Relaxed structures: Cd2Zn4S5Se

One point defect at a time was put into Cd2Zn4S5Se: Zn vacancy (site 4 of 4); Se interstitial; Li interstitial. The perfect cell has 36 atoms. Its lattice was held, and the atoms relaxed.

Cd2Zn4S5Se (Cm), relaxed in r2SCAN:
{"group": "Cm", "cell": {"a": 6.808, "b": 3.931, "c": 19.769, "beta": 96.59}, "sites": [["Cd", "2a", 0.3331, 0.5, 0.4994], ["Cd", "2a", 0.4394, 0, 0.3185], ["S", "2a", 0.0741, 0.5, 0.7221], ["S", "2a", 0.1779, 0.5, 0.0339], ["S", "2a", 0.2904, 0.5, 0.3716], ["S", "2a", 0.3965, 0, 0.1895], ["S", "2a", 0.4592, 0.5, 0.8777], ["Se", "2a", 0.1871, 0, 0.5614], ["Zn", "2a", 0.1136, 0.5, 0.8408], ["Zn", "2a", 0.2176, 0.5, 0.1526], ["Zn", "2a", 0.2287, 0, 0.6856], ["Zn", "2a", 0.4989, 0.5, 0.9967]]}

Cd2Zn4S5Se (Cm), relaxed in PBEsol:
{"group": "Cm", "cell": {"a": 6.759, "b": 3.903, "c": 19.623, "beta": 96.59}, "sites": [["Cd", "2a", 0.3329, 0.5, 0.4989], ["Cd", "2a", 0.4394, 0, 0.3185], ["S", "2a", 0.0741, 0.5, 0.7219], ["S", "2a", 0.1779, 0.5, 0.034], ["S", "2a", 0.2904, 0.5, 0.3715], ["S", "2a", 0.3967, 0, 0.1898], ["S", "2a", 0.4592, 0.5, 0.8777], ["Se", "2a", 0.187, 0, 0.5611], ["Zn", "2a", 0.1136, 0.5, 0.8409], ["Zn", "2a", 0.2177, 0.5, 0.153], ["Zn", "2a", 0.2287, 0, 0.6856], ["Zn", "2a", 0.4989, 0.5, 0.9969]]}

A neutral Zn vacancy (site 4 of 4) in Cd2Zn4S5Se (Cm), 36-atom cell, relaxed in r2SCAN:
35
Lattice="-5.8963 -3.4042 0 -5.8963 3.4042 0 -1.9654 -1.1347 -19.6381" pbc="T T T"
S -5.896 -3.402 -18.982
S -7.863 -0.001 -18.982
S -3.929 -0.001 -18.982
Zn -5.896 -3.404 -16.66
Zn -7.863 -0.001 -16.661
Zn -3.931 0 -16.66
S -7.861 -2.27 -15.909
S -3.931 -2.268 -15.909
S -5.898 1.134 -15.911
Cd -7.861 -2.269 -13.386
Cd -3.93 -2.268 -13.386
Cd -5.897 1.134 -13.388
S -11.788 -0.003 -12.317
S -7.865 -0.002 -12.316
S -3.931 0.005 -12.317
Cd -11.668 -0.072 -9.809
Cd -7.986 -0.072 -9.808
Cd -3.931 0.144 -9.809
Se -5.896 -1.135 -8.632
Se -1.966 -1.135 -8.632
Se -9.828 -1.135 -8.316
Zn -5.896 -1.135 -6.081
Zn -1.966 -1.135 -6.081
S -7.813 -2.298 -5.496
S -3.931 -2.213 -5.496
S -5.947 1.106 -5.496
Zn -7.862 -2.269 -3.201
Zn -9.827 1.134 -3.201
Zn -5.895 1.135 -3.201
S -11.785 -0.004 -2.423
S -7.868 -0.004 -2.424
S -3.93 0.008 -2.423
Zn -11.79 -0.001 -0.1
Zn -7.864 -0.001 -0.101
Zn -3.931 0.003 -0.1

A neutral Zn vacancy (site 4 of 4) in Cd2Zn4S5Se (Cm), 36-atom cell, relaxed in PBEsol:
35
Lattice="-5.8538 -3.3797 0 -5.8538 3.3797 0 -1.9513 -1.1266 -19.4937" pbc="T T T"
S -5.853 -3.378 -18.843
S -7.807 -0.001 -18.843
S -3.901 0 -18.843
Zn -5.854 -3.38 -16.53
Zn -7.807 -0.001 -16.53
Zn -3.903 0 -16.53
S -7.804 -2.255 -15.782
S -3.903 -2.252 -15.782
S -5.856 1.125 -15.783
Cd -7.802 -2.254 -13.278
Cd -3.901 -2.25 -13.278
Cd -5.856 1.125 -13.279
S -11.699 -0.004 -12.216
S -7.811 -0.004 -12.215
S -3.902 0.009 -12.216
Cd -11.562 -0.084 -9.729
Cd -7.95 -0.084 -9.728
Cd -3.902 0.168 -9.729
Se -5.853 -1.127 -8.575
Se -1.951 -1.126 -8.575
Se -9.757 -1.127 -8.188
Zn -5.854 -1.127 -6.042
Zn -1.952 -1.126 -6.042
S -7.781 -2.267 -5.483
S -3.903 -2.225 -5.483
S -5.879 1.112 -5.483
Zn -7.806 -2.253 -3.193
Zn -9.756 1.126 -3.193
Zn -5.853 1.127 -3.193
S -11.702 -0.003 -2.418
S -7.81 -0.003 -2.419
S -3.902 0.006 -2.418
Zn -11.706 -0.001 -0.103
Zn -7.807 -0.001 -0.104
Zn -3.902 0.002 -0.103

A neutral Se interstitial in Cd2Zn4S5Se (Cm), 36-atom cell, relaxed in r2SCAN:
37
Lattice="-5.8963 -3.4042 0 -5.8963 3.4042 0 -1.9654 -1.1347 -19.6381" pbc="T T T"
S -5.994 -3.374 -19.108
S -7.948 0.032 -19.14
S -4.033 0.027 -19.014
Zn -8.205 0.025 -16.881
Zn -6.115 -3.14 -16.83
Zn -3.877 -0.112 -16.716
S -4.158 -2.392 -16.001
S -8.031 -2.109 -16.035
Se -6.944 1.733 -15.634
S -5.482 0.174 -15.132
Cd -7.601 -2.247 -13.53
Cd -9.493 1.164 -13.488
Cd -5.474 1.059 -12.712
S -11.512 0.087 -12.396
S -7.659 -0.063 -12.276
S -3.402 -0.121 -12.133
Cd -5.86 -3.339 -9.92
Cd -7.873 -0.028 -9.808
Cd -3.795 -0.05 -9.653
Se -9.845 -1.117 -8.615
Se -5.868 -1.134 -8.613
Se -7.692 2.226 -8.572
Zn -9.837 -1.121 -6.195
Zn -5.898 -1.133 -6.195
Zn -7.844 2.269 -6.168
S -7.871 -2.26 -5.508
S -3.931 -2.258 -5.494
S -5.889 1.131 -5.47
Zn -3.977 -2.252 -3.18
Zn -7.909 -2.249 -3.199
Zn -5.94 1.147 -3.162
S -5.952 -3.38 -2.481
S -7.916 0.008 -2.469
S -3.967 0.02 -2.474
Zn -6.002 -3.359 -0.165
Zn -7.953 0.014 -0.152
Zn -4 0.022 -0.162

A neutral Se interstitial in Cd2Zn4S5Se (Cm), 36-atom cell, relaxed in PBEsol:
37
Lattice="-5.8538 -3.3797 0 -5.8538 3.3797 0 -1.9513 -1.1266 -19.4937" pbc="T T T"
S -5.946 -3.348 -18.962
S -7.884 0.037 -18.99
S -3.998 0.03 -18.873
Zn -6.085 -3.11 -16.699
Zn -8.143 0.051 -16.742
Zn -3.861 -0.098 -16.585
S -4.143 -2.356 -15.863
S -7.996 -2.085 -15.903
Se -6.93 1.76 -15.468
S -5.509 0.113 -15.042
Cd -7.552 -2.232 -13.429
Cd -9.424 1.157 -13.379
Cd -5.426 1.028 -12.647
S -11.432 0.066 -12.332
S -7.601 -0.065 -12.19
S -3.371 -0.124 -12.04
Cd -5.804 -3.314 -9.881
Cd -7.812 -0.034 -9.743
Cd -3.751 -0.054 -9.579
Se -9.777 -1.109 -8.56
Se -5.818 -1.134 -8.562
Se -7.609 2.206 -8.519
Zn -9.763 -1.114 -6.151
Zn -5.851 -1.129 -6.154
Zn -7.783 2.252 -6.126
S -7.811 -2.244 -5.473
S -3.897 -2.242 -5.459
S -5.842 1.119 -5.435
Zn -7.848 -2.231 -3.174
Zn -3.943 -2.234 -3.155
Zn -5.894 1.139 -3.137
S -5.904 -3.355 -2.464
S -3.935 0.021 -2.455
S -7.853 0.01 -2.449
Zn -5.955 -3.33 -0.158
Zn -3.965 0.026 -0.153
Zn -7.888 0.017 -0.141

A neutral Li interstitial in Cd2Zn4S5Se (Cm), 36-atom cell, relaxed in r2SCAN:
37
Lattice="-5.8963 -3.4042 0 -5.8963 3.4042 0 -1.9654 -1.1347 -19.6381" pbc="T T T"
S -5.949 -3.373 -19.024
S -7.915 0.031 -19.024
S -3.984 0.031 -19.02
Zn -5.95 -3.374 -16.686
Zn -7.916 0.03 -16.686
Zn -3.985 0.03 -16.682
S -7.915 -2.239 -16.001
S -3.985 -2.24 -16.001
S -5.951 1.165 -16.001
Cd -7.915 -2.239 -13.476
Cd -3.984 -2.239 -13.477
Cd -5.95 1.166 -13.477
S -5.949 -3.374 -12.417
S -7.915 0.031 -12.417
S -3.985 0.03 -12.418
Cd -5.966 -3.363 -9.943
Cd -7.914 0.011 -9.943
Cd -3.966 0.041 -9.944
Se -9.912 -1.085 -8.587
Se -5.916 -1.085 -8.587
Se -2.018 -1.141 -8.587
Li -7.914 -2.238 -7.822
Zn -9.938 -1.072 -6.097
Zn -5.893 -1.071 -6.096
Zn -7.915 2.234 -6.097
S -7.915 -2.239 -5.447
S -3.984 -2.239 -5.409
S -5.95 1.165 -5.409
Zn -7.914 -2.239 -3.061
Zn -3.984 -2.239 -3.069
Zn -5.949 1.166 -3.069
S -5.953 -3.371 -2.409
S -7.914 0.027 -2.409
S -3.98 0.033 -2.409
Zn -5.951 -3.372 -0.064
Zn -7.915 0.029 -0.064
Zn -3.982 0.032 -0.064

A neutral Li interstitial in Cd2Zn4S5Se (Cm), 36-atom cell, relaxed in PBEsol:
37
Lattice="-5.8538 -3.3797 0 -5.8538 3.3797 0 -1.9513 -1.1266 -19.4937" pbc="T T T"
S -5.907 -3.349 -18.878
S -7.858 0.031 -18.878
S -3.955 0.03 -18.874
Zn -5.907 -3.35 -16.553
Zn -7.859 0.03 -16.553
Zn -3.957 0.029 -16.549
S -7.859 -2.223 -15.874
S -3.957 -2.224 -15.872
S -5.909 1.156 -15.872
Cd -7.857 -2.222 -13.375
Cd -3.955 -2.223 -13.371
Cd -5.906 1.157 -13.371
S -5.906 -3.349 -12.328
S -7.857 0.03 -12.328
S -3.954 0.031 -12.329
Cd -5.944 -3.326 -9.877
Cd -7.856 -0.013 -9.876
Cd -3.915 0.053 -9.877
Se -2.003 -1.152 -8.537
Se -9.856 -1.068 -8.538
Se -5.856 -1.067 -8.537
Li -7.857 -2.222 -7.78
Zn -2.005 -1.154 -6.058
Zn -9.86 -1.068 -6.058
Zn -5.857 -1.067 -6.057
S -7.859 -2.223 -5.407
S -3.956 -2.223 -5.376
S -5.907 1.157 -5.376
Zn -7.857 -2.222 -3.032
Zn -3.955 -2.223 -3.047
Zn -5.906 1.157 -3.047
S -5.909 -3.348 -2.39
S -7.857 0.028 -2.39
S -3.953 0.032 -2.391
Zn -5.908 -3.348 -0.058
Zn -7.858 0.029 -0.058
Zn -3.954 0.031 -0.059
